Trigonal LaPtZnGa from first principles

This crystal was modelled from SrPtZnGa (R3m; itself made from BaCu2Ga by substitution) by replacing Sr by La.

Method
PBEsol: plane-wave DFT (GPAW), gave the structure
PET-OMAD-S: machine-learned potential, relaxed for itself
PBE: plane-wave DFT (our DFT code), relaxed for itself

Computing times, on virtual CPUs of a shared Intel Xeon (Granite Rapids) server
Method | k-points | One run
PBEsol (GPAW) | 9×9×9 | not given
PBE (our DFT code) | 9×9×9 | 22 s on 1 CPU
r2SCAN (our DFT code) | 9×9×9 | 2.5 min on 1 CPU
PET-OMAD-S | n/a | under 1 s on 1 CPU
One run is the wall time to compute the 4-atom cell from scratch, at fixed geometry with those k-points, plus any analysis of its bands, orbitals and charges, which differs between methods.

The density of states is a broadened average over interpolated bands, and can be 20% or more from the value at the Fermi level itself. The Fermi velocity is from interpolated bands, which at times puts it 10 to 20% too low.

Structure
The crystal is trigonal (R3m). Its primitive cell in extended XYZ format, in Å:
4
Lattice="2.2127 3.8325 0 -2.2127 3.8325 0 0 -2.555 4.9323" pbc="T T T"
Zn 0 0 3.151
Ga 0 2.555 1.989
La 0 0 0.104
Pt 0 5.11 2.154

Properties
Formation energy (eV/atom): PBEsol gives −0.694, PET-OMAD-S gives −0.740, PBE gives −0.716
Volume per atom (Å³): PBEsol gives 20.91, PET-OMAD-S gives 20.74, PBE gives 21.87
Bulk modulus (GPa): PET-OMAD-S gives 88
Density of states at E_F (states/eV per atom): PBEsol gives 0.63, PBE gives 0.64
Mean Fermi velocity (10⁵ m/s): PBEsol gives 3.9, PBE gives 3.9

It has no band gap in PBEsol.

Stability
At 0 K, PET-OMAD-S finds no imaginary vibration in a supercell of 32 atoms.